Orthorhombic InGa3AlN5 from first principles

This crystal was derived from InGa3AlSb5 (Imm2; itself made from GaSb by substitution) by replacing Sb by N.

We optimised the atoms and lattice with plane-wave PBE in Quantum ESPRESSO, keeping the symmetry. We then ran r2SCAN+D3(BJ) (VASP) on the result. For comparison we relaxed it with the machine-learned potential SevenNet-0.

Computing times, on virtual CPUs of a shared server
Method | k-points | One run
PBE (Quantum ESPRESSO) | 8×8×8 | 4 min on 8 CPUs
r2SCAN+D3(BJ) (VASP) | 8×8×8 | not given
SevenNet-0 | n/a | under 1 s on 1 CPU
One run is the wall time to compute the 10-atom cell from scratch, at fixed geometry with those k-points, plus any analysis of its bands, orbitals and charges, which differs between methods.

The crystal is orthorhombic (Imm2). Its primitive cell in extended XYZ format, in Å:
10
Lattice="0 -3.2611 0 -3.26 0 0 1.63 -1.6306 -11.593" pbc="T T T"
Al 0 -3.261 -4.794
Ga -1.63 -1.631 -11.452
Ga -1.63 -1.631 -6.957
Ga 0 -3.261 -9.205
In -1.63 -1.631 -2.369
N -1.63 -3.261 -0.969
N 0 -1.631 -3.78
N -1.63 -3.261 -5.824
N 0 -1.631 -8.084
N -1.63 -3.261 -10.328

Al has 4 N at 1.92 to 1.93 Å; In has 4 N at 2.15 to 2.16 Å; Ga has 4 N at 1.97 to 1.99 Å.

Property | PBE | SevenNet-0 | r2SCAN+D3(BJ)
Band gap (eV) | 1.19 | n/a | 1.54
Formation energy (eV/atom) | −0.499 | −0.552 | n/a
Volume per atom (Å³) | 12.32 | 12.28 | n/a
Bulk modulus (GPa) | n/a | 169 | n/a

In PBE the gap is direct; the valence edge is mainly N p; the conduction edge is mainly N s and Ga s.

At 0 K, SevenNet-0 finds no imaginary vibration in a supercell of 40 atoms.